Relaxed structures: LaIr2

The amount of Cu in LaIr2 was varied, by putting it in place of one Ir atom in cells of 24 and 6 atoms. In each cell the atoms and the lattice relaxed.

Cu substituting for Ir in LaIr2 (Fd-3m), 6.25% Cu, relaxed in PBE (VASP):
{"group": "R-3m", "cell": {"a": 10.991, "c": 13.233}, "sites": [["Cu", "3b", 0, 0, 0.5], ["Ir", "9d", 0, 0.5, 0.5], ["Ir", "18f", 0, 0.2491, 0], ["Ir", "18h", 0.0824, 0.1647, 0.6674], ["La", "6c", 0, 0, 0.1236], ["La", "18h", 0.0006, 0.5003, 0.8748]]}

Cu substituting for Ir in LaIr2 (Fd-3m), 25% Cu, relaxed in PBE (VASP):
{"group": "R-3m", "cell": {"a": 5.547, "c": 12.765}, "sites": [["Cu", "3b", 0, 0, 0.5], ["Ir", "9e", 0, 0.5, 0], ["La", "6c", 0, 0, 0.1258]]}

Cu substituting for Ir in LaIr2 (Fd-3m), 25% Cu, relaxed in PBEsol (GPAW):
{"group": "R-3m", "cell": {"a": 5.467, "c": 12.609}, "sites": [["Cu", "3b", 0, 0, 0.5], ["Ir", "9e", 0, 0.5, 0], ["La", "6c", 0, 0, 0.1254]]}
